Crystal record: Hf3ZrIr4As4 (P-43m)

Hf3ZrIr4As4 was modelled from ZrIrAs (F-43m) by replacing 75% of the Zr by Hf in an ordered pattern.

How was it computed?
The geometry is from r2SCAN (our DFT code, 500 eV cutoff) under symmetry constraints. Values from the hybrid HSE06 (our DFT code) and PBEsol (Quantum ESPRESSO) follow a separate relaxation.

Computing times, on virtual CPUs of a shared AMD EPYC server
Method | k-points | One run
r2SCAN (our DFT code) | 4×4×4 | 38 s on 1 CPU
r2SCAN (VASP) | 4×4×4 | not given
PBEsol (Quantum ESPRESSO) | 4×4×4 | not given
r2SCAN0 (our DFT code) | 3×3×3 | 96 s on 2 CPUs
HSE06 (our DFT code) | 3×3×3 | 50 s on 2 CPUs
One run is the wall time to compute the 12-atom cell from scratch, at fixed geometry with those k-points, plus any analysis of its bands, orbitals and charges, which differs between methods. Semilocal runs correct the energies, forces and stresses of r2SCAN0 (our DFT code) and HSE06 (our DFT code) for a coarse k-mesh, and a single run's time leaves them out.

Spin-orbit coupling is left out of the properties listed below, though the crystal holds Ir. The HSE06 k-mesh is coarse, which can put its gap about 0.1 eV off.

Where are the atoms?
The crystal is cubic (P-43m). Its primitive cell in extended XYZ format, in Å:
12
Lattice="6.1041 0 0 0 -6.1041 0 0 0 -6.1041" pbc="T T T"
As 3.052 -3.052 -3.052
As 3.052 0 0
As 0 -3.052 0
As 0 0 -3.052
Hf 0 0 0
Hf 0 -3.052 -3.052
Hf 3.052 0 -3.052
Zr 3.052 -3.052 0
Ir 4.584 -1.521 -1.531
Ir 4.584 -4.584 -4.573
Ir 1.521 -1.521 -4.573
Ir 1.521 -4.584 -1.531

What does the calculation predict?
Property | r2SCAN | HSE06 | PBEsol
Band gap (eV) | 0.03 | 0.47 | 0.00
Formation energy (eV/atom) | −1.018 | −1.113 | −0.882
Volume per atom (Å³) | 18.95 | 18.80 | 18.77
Harmonic-mean electron mass (m_e) | n/a | 0.079 | n/a
Harmonic-mean hole mass (m_e) | n/a | 0.17 | n/a

The r2SCAN gap is so narrow that the bands may be crossed or inverted. r2SCAN0 typically makes a semiconductor's gap 0.7 eV too wide. The hybrid r2SCAN0 in our DFT code disagrees on the band gap, giving 1.36 eV.

What is known of its stability?
At 0 K, r2SCAN finds no imaginary vibration at the zone centre.